Computed properties of Ga4Si3GeO14 (R-3m)

Ga4Si3GeO14 was modelled from Sc2Si2O7 (Fd-3m) by replacing 25% of the Si by Ge in an ordered pattern, then replacing Sc by Ga.

Method
Structure relaxed by HSE06 in the program VASP. Also run on that structure: G0W0@PBE (VASP). Relaxed separately: r2SCAN (VASP).

Computing times, on virtual CPUs of a shared Intel Xeon server
Method | k-points | One run
HSE06 (VASP) | 2×2×2 | 4.3 min on 12 CPUs
r2SCAN (VASP) | 4×4×4 | 4.3 min on 2 CPUs
mBJ (VASP) | 4×4×4 | 10 min on 1 CPU
G0W0@PBE (VASP) | 3×3×3 | 19 min on 16 CPUs
evGW@r2SCAN (VASP) | 2×2×2 | 9.2 min on 16 CPUs
One run is the wall time to compute the 22-atom cell from scratch, at fixed geometry with those k-points, plus any analysis of its bands, orbitals and charges, which differs between methods. Semilocal runs correct the energies, forces and stresses of HSE06 (VASP) for a coarse k-mesh, and a single run's time leaves them out.

The G0W0@PBE gap is rough, as its basis and k-mesh aren't fully converged. Optical values are for the mean permittivity over polarisations, from direct transitions, broadened by 0.1 eV or more, and lack excitons, local fields and phonons. They have a k-mesh of their own (6×6×6), which can leave them a few per cent off. For G0W0@PBE they come from the transitions of r2SCAN, all moved by the difference between the direct gaps, which can jump by a few tenths of an eV where that gap changes its k-point or its bands. For HSE06 they come from its own bands, often on a coarser mesh. The onset of absorption is not the band gap. In tests on known crystals, it was typically 23% too low in PBEsol and 8% too low in r2SCAN, but 9% too high with the hybrid HSE06. In tests on transparent crystals, the index at 589 nm was typically 11% too high in PBEsol and 6% too high in r2SCAN, and 3 or 4% off with the hybrid HSE06. The HSE06 k-mesh is coarse, which can put its gap about 0.1 eV off.

Structure
data_Ga4Si3GeO14
_symmetry_space_group_name_H-M 'R-3m'
_symmetry_Int_Tables_number 166
_cell_length_a 6.309
_cell_length_b 6.309
_cell_length_c 17.108
_cell_angle_alpha 90
_cell_angle_beta 90
_cell_angle_gamma 120
loop_
_atom_site_label
_atom_site_fract_x
_atom_site_fract_y
_atom_site_fract_z
O1 0 0 0.1152
O2 0.023 0.5115 0.1124
O3 0.4028 0.2014 0.0081
Ge1 0 0 0.5
Si1 0 0.5 0
Ga1 0 0 0
Ga2 0 0.5 0.5

Properties
Band gap (eV): HSE06 gives 3.40, G0W0@PBE gives 3.53, r2SCAN gives 2.21
Formation energy (eV/atom): HSE06 gives −2.142, r2SCAN gives −2.268
Volume per atom (Å³): HSE06 gives 8.93, r2SCAN gives 9.00
Onset of strong absorption (10 per μm), in eV: HSE06 gives 5.77, G0W0@PBE gives 5.55, r2SCAN gives 4.61
Reflectance at 589 nm (%): HSE06 gives 9.3, G0W0@PBE gives 9.9, r2SCAN gives 11.4

In HSE06 the gap is indirect; the conduction edge is mainly Ga s and O s. evGW@r2SCAN tends to overestimate gaps. The self-consistent evGW@r2SCAN in the program VASP gives a band gap of 4.37 eV.

Stability
At 0 K, the machine-learned potential MACE-MPA-0 finds it unstable, with imaginary vibration at the zone centre (down to 56i cm⁻¹).